Relaxed structures: CaGeO3

In CaGeO3, one Ca atom in 6 (site 3 of 3) was replaced by Na, Ag or In. All runs used one cell of 30 atoms, in which the atoms and the lattice relaxed.

Na substituting for Ca (site 3 of 3) in CaGeO3 (P-1), 1 in 6, spin-polarized, relaxed in r2SCAN:
30
Lattice="7.305 0.0049 -0.0798 -0.0095 7.6197 0.0134 -0.7147 -1.8922 7.8236" pbc="T T T"
Ca 0.218 1.953 0.015
O 5.145 1.931 0.493
O 4.917 5.735 0.723
Ge 3.192 5.718 0.805
O 0.101 -0.152 1.489
O 0.1 3.933 1.475
O 2.933 4.291 1.852
O 2.944 7.086 1.966
Ca 5.243 0.042 2.218
O 1.812 1.905 2.17
Ca 5.246 3.806 2.208
Ge 1.462 0.23 2.485
Ge 1.434 3.601 2.54
O 5.318 1.905 3.525
O 5.413 5.775 3.563
O 1.065 -0.139 4.159
O 1.24 3.886 4.2
Ge 5.135 2.135 5.221
Ge 5.179 5.521 5.238
Na 1.328 2.044 5.619
O 4.816 3.834 5.588
Ca 1.381 5.588 5.627
O 3.689 -1.366 5.844
O 3.62 1.42 5.82
O 6.438 1.766 6.291
O 6.499 5.869 6.315
Ge 3.41 0.045 6.92
O 1.679 -0.078 7.032
O 1.395 3.919 7.309
Ca 6.361 3.784 7.648

Na substituting for Ca (site 3 of 3) in CaGeO3 (P-1), 1 in 6, spin-polarized, relaxed in PBEsol:
30
Lattice="7.3076 0.0071 -0.0614 -0.007 7.5965 0.0177 -0.6959 -1.8822 7.8167" pbc="T T T"
Ca 0.223 1.923 0.047
O 5.166 1.91 0.548
O 4.936 5.731 0.744
Ge 3.196 5.731 0.783
O 0.086 -0.163 1.471
O 0.076 3.945 1.459
O 2.943 4.275 1.818
O 2.956 7.092 1.956
O 1.77 1.9 2.108
Ca 5.248 0.033 2.239
Ca 5.235 3.792 2.198
Ge 1.438 0.21 2.517
Ge 1.43 3.603 2.511
O 5.311 1.912 3.541
O 5.396 5.725 3.566
O 1.123 -0.105 4.19
O 1.253 3.891 4.185
Ge 5.162 2.118 5.25
Ge 5.199 5.505 5.259
Na 1.347 1.991 5.558
Ca 1.397 5.627 5.585
O 4.873 3.818 5.682
O 3.697 -1.372 5.871
O 3.635 1.429 5.874
O 6.48 1.732 6.315
O 6.536 5.886 6.317
Ge 3.437 0.038 6.968
O 1.699 -0.094 7.094
O 1.415 3.939 7.27
Ca 6.405 3.797 7.666

Ag substituting for Ca (site 3 of 3) in CaGeO3 (P-1), 1 in 6, spin-polarized, relaxed in r2SCAN:
30
Lattice="7.2865 0.0072 -0.0134 -0.0064 7.5398 0.0642 -0.6418 -1.8194 7.8445" pbc="T T T"
Ca 0.21 1.905 0.111
O 5.106 1.983 0.597
O 4.899 5.622 0.796
Ge 3.171 5.676 0.841
O 0.085 -0.143 1.458
O 0.065 3.965 1.593
O 2.949 -0.393 1.762
O 2.862 4.362 2.047
O 1.744 1.895 2.12
Ca 5.218 0.065 2.263
Ca 5.188 3.842 2.331
Ge 1.436 0.195 2.504
Ge 1.393 3.535 2.621
O 5.456 1.927 3.586
O 5.292 5.791 3.711
O 1.322 -0.177 4.157
O 1.228 3.653 4.347
Ge 5.281 2.158 5.273
Ge 5.199 5.535 5.393
Ag 1.41 1.841 5.58
Ca 1.428 5.597 5.635
O 4.933 3.822 5.712
O 3.783 1.394 5.842
O 3.705 -1.391 6.097
O 6.57 1.775 6.376
O 6.548 5.908 6.422
Ge 3.475 0.113 7.033
O 1.722 0.206 7.024
O 1.47 3.88 7.339
Ca 6.43 3.834 7.791

Ag substituting for Ca (site 3 of 3) in CaGeO3 (P-1), 1 in 6, spin-polarized, relaxed in PBEsol:
30
Lattice="7.2786 0.0028 -0.0197 -0.0109 7.5332 0.0673 -0.6468 -1.814 7.8323" pbc="T T T"
Ca 0.212 1.901 0.111
O 5.115 1.981 0.593
O 4.897 5.622 0.805
Ge 3.16 5.676 0.845
O 0.071 -0.148 1.445
O 0.051 3.973 1.585
O 2.958 -0.383 1.778
O 1.732 1.895 2.085
O 2.866 4.354 2.06
Ca 5.218 0.057 2.259
Ca 5.181 3.838 2.311
Ge 1.422 0.194 2.506
Ge 1.378 3.532 2.624
O 5.451 1.932 3.556
O 5.295 5.771 3.688
O 1.291 -0.173 4.166
O 1.215 3.64 4.361
Ge 5.28 2.154 5.252
Ge 5.196 5.53 5.379
Ag 1.399 1.833 5.572
Ca 1.415 5.593 5.631
O 4.932 3.815 5.739
O 3.758 1.397 5.804
O 3.687 -1.4 6.072
O 6.567 1.762 6.367
O 6.546 5.909 6.418
Ge 3.47 0.115 7.014
O 1.707 0.204 7.002
O 1.444 3.893 7.329
Ca 6.411 3.833 7.774

In substituting for Ca (site 3 of 3) in CaGeO3 (P-1), 1 in 6, relaxed in r2SCAN:
30
Lattice="7.3026 0.0104 -0.0111 -0.0038 7.5436 -0.0031 -0.6413 -1.8911 7.8981" pbc="T T T"
Ca 0.209 1.88 0.105
O 5.137 1.918 0.625
Ge 3.19 5.667 0.754
O 4.92 5.653 0.756
O 0.073 -0.178 1.506
O 0.064 3.955 1.5
O 2.918 7.074 1.839
O 2.902 4.284 1.87
O 1.714 1.894 2.097
Ca 5.215 0.007 2.308
Ca 5.206 3.793 2.285
Ge 1.425 0.21 2.526
Ge 1.409 3.572 2.532
O 5.369 1.886 3.619
O 5.329 5.705 3.684
O 1.306 -0.009 4.231
O 1.273 3.758 4.25
Ge 5.26 2.082 5.318
Ge 5.234 5.466 5.371
In 1.412 1.837 5.566
Ca 1.438 5.63 5.602
O 4.996 3.761 5.767
O 3.766 1.376 6.002
O 3.733 -1.434 6.095
O 6.63 1.677 6.338
O 6.582 5.853 6.401
O 1.733 0.047 7.105
Ge 3.474 0.006 7.134
O 1.503 3.788 7.274
Ca 6.441 3.784 7.797

In substituting for Ca (site 3 of 3) in CaGeO3 (P-1), 1 in 6, relaxed in PBEsol:
30
Lattice="7.2975 0.0114 -0.0236 -0.0027 7.533 -0.0072 -0.6547 -1.8927 7.885" pbc="T T T"
Ca 0.207 1.875 0.109
O 5.149 1.922 0.618
Ge 3.187 5.649 0.742
O 4.927 5.642 0.75
O 0.056 -0.181 1.49
O 0.058 3.96 1.496
O 2.924 7.067 1.828
O 2.918 4.269 1.881
O 1.711 1.888 2.057
Ca 5.21 0.004 2.289
Ca 5.211 3.793 2.265
Ge 1.414 0.205 2.52
Ge 1.407 3.563 2.534
O 5.353 1.887 3.582
O 5.343 5.697 3.648
O 1.289 -0.002 4.235
O 1.279 3.726 4.267
Ge 5.24 2.077 5.289
Ge 5.233 5.466 5.343
In 1.39 1.833 5.572
Ca 1.425 5.624 5.587
O 4.988 3.759 5.769
O 3.714 1.398 5.972
O 3.71 -1.431 6.058
O 6.608 1.662 6.325
O 6.585 5.847 6.385
O 1.706 0.037 7.082
Ge 3.458 0.011 7.113
O 1.478 3.754 7.241
Ca 6.419 3.775 7.768
